Relaxed structures: Sc2O2Te

In Sc2O2Te, every Sc atom was replaced by La or Ce. Each began in the structure of Sc2O2Te, and the atoms and the lattice relaxed within its symmetry.

Sc2O2Te (P-3m1), relaxed in PBEsol:
{"group": "P-3m1", "cell": {"a": 3.611, "c": 6.844}, "sites": [["O", "2d", "1/3", "2/3", 0.621], ["Sc", "2d", "1/3", "2/3", 0.3132], ["Te", "1a", 0, 0, 0]]}

Sc2O2Te (P-3m1), relaxed in HSE06:
{"group": "P-3m1", "cell": {"a": 3.653, "c": 6.823}, "sites": [["O", "2d", "1/3", "2/3", 0.6192], ["Sc", "2d", "1/3", "2/3", 0.3119], ["Te", "1a", 0, 0, 0]]}
